Relaxed structures: Sc5SiSe5

In Sc5SiSe5, a fraction x of the Se atoms was replaced by S. Every composition used one cell of 11 atoms with 5 of these sites, and the atoms and the lattice relaxed.

Sc5SiSe5 (C2/m), relaxed in PBEsol (VASP):
{"group": "C2/m", "cell": {"a": 12.028, "b": 5.387, "c": 7.585, "beta": 108.39}, "sites": [["Sc", "2a", 0, 0, 0], ["Sc", "4i", 0.1612, 0.5, 0.8307], ["Sc", "4i", 0.1624, 0.5, 0.3305], ["Se", "2d", 0, 0.5, 0.5], ["Se", "4i", 0.1673, 0, 0.3359], ["Se", "4i", 0.1673, 0, 0.8322], ["Si", "2b", 0, 0.5, 0]]}

Sc5SiSe4S (C2/m), relaxed in PBEsol (VASP):
{"group": "C2/m", "cell": {"a": 11.903, "b": 5.386, "c": 7.505, "beta": 108.15}, "sites": [["S", "2d", 0, 0.5, 0.5], ["Sc", "2a", 0, 0, 0], ["Sc", "4i", 0.1581, 0.5, 0.8218], ["Sc", "4i", 0.1583, 0.5, 0.335], ["Se", "4i", 0.1655, 0, 0.3387], ["Se", "4i", 0.17, 0, 0.8335], ["Si", "2b", 0, 0.5, 0]]}

Sc5SiSe2S3 (C2/m), relaxed in PBEsol (VASP):
{"group": "C2/m", "cell": {"a": 11.66, "b": 5.297, "c": 7.404, "beta": 107.11}, "sites": [["S", "2d", 0, 0.5, 0.5], ["S", "4i", 0.1739, 0, 0.8454], ["Sc", "2a", 0, 0, 0], ["Sc", "4i", 0.1617, 0.5, 0.8234], ["Sc", "4i", 0.1625, 0.5, 0.3304], ["Se", "4i", 0.1606, 0, 0.3432], ["Si", "2b", 0, 0.5, 0]]}

Sc5SiSeS4 (C2/m), relaxed in PBEsol (VASP):
{"group": "C2/m", "cell": {"a": 11.728, "b": 5.193, "c": 7.406, "beta": 108.48}, "sites": [["S", "4i", 0.1684, 0, 0.8378], ["S", "4i", 0.1692, 0, 0.3315], ["Sc", "2a", 0, 0, 0], ["Sc", "4i", 0.166, 0.5, 0.8326], ["Sc", "4i", 0.1706, 0.5, 0.3344], ["Se", "2d", 0, 0.5, 0.5], ["Si", "2b", 0, 0.5, 0]]}

Sc5SiS5 (C2/m), relaxed in PBEsol (VASP):
{"group": "C2/m", "cell": {"a": 11.591, "b": 5.192, "c": 7.33, "beta": 108.33}, "sites": [["S", "2d", 0, 0.5, 0.5], ["S", "4i", 0.1673, 0, 0.3343], ["S", "4i", 0.1702, 0, 0.8378], ["Sc", "2a", 0, 0, 0], ["Sc", "4i", 0.1631, 0.5, 0.8245], ["Sc", "4i", 0.1664, 0.5, 0.3383], ["Si", "2b", 0, 0.5, 0]]}
